Relaxed structures: PdSi

Films of PdSi with (100) faces were cut to different thicknesses. Each has the bulk's composition, and bare surfaces. The in-plane lattice was held at the bulk's, and all atoms relaxed.

The (100) surface of PdSi (Pnma), 5.6 Å film, relaxed in PBEsol (VASP):
8
Lattice="3.453 0 0 0 6.0757 0 0 0 17.7335" pbc="T T F"
Si 2.59 5.651 6.654
Pd 0.863 4.196 7.442
Pd 2.59 1.825 7.5
Si 0.863 0.479 8.48
Si 2.59 3.517 9.254
Pd 0.863 4.863 10.234
Pd 2.59 1.158 10.292
Si 0.863 2.613 11.08
